Relaxed structures: TaWC2

The Ta and W atoms of TaWC2 were arranged in different patterns on the sites that they share. All patterns used one cell of 16 atoms with 8 of these sites, and the atoms and the lattice relaxed.

TaWC2 (Imma), unstable to distortion according to a learned potential, relaxed in PBE (VASP):
{"group": "Imma", "cell": {"a": 6.269, "b": 8.859, "c": 6.258}, "sites": [["C", "4e", 0, 0.25, 0.0033], ["C", "4e", 0, 0.25, 0.4984], ["C", "8g", 0.25, 0.0011, 0.25], ["Ta", "4b", 0, 0, 0.5], ["Ta", "4d", 0.25, 0.25, 0.75], ["W", "4a", 0, 0, 0], ["W", "4c", 0.25, 0.25, 0.25]]}

TaWC2 (Fd-3m), unstable to distortion according to a learned potential, relaxed in PBE (VASP):
{"group": "Fd-3m", "origin": 2, "cell": {"a": 8.857}, "sites": [["C", "32e", 0.0012, 0.0012, 0.7488], ["Ta", "16c", 0, 0, 0], ["W", "16d", 0, 0, 0.5]]}
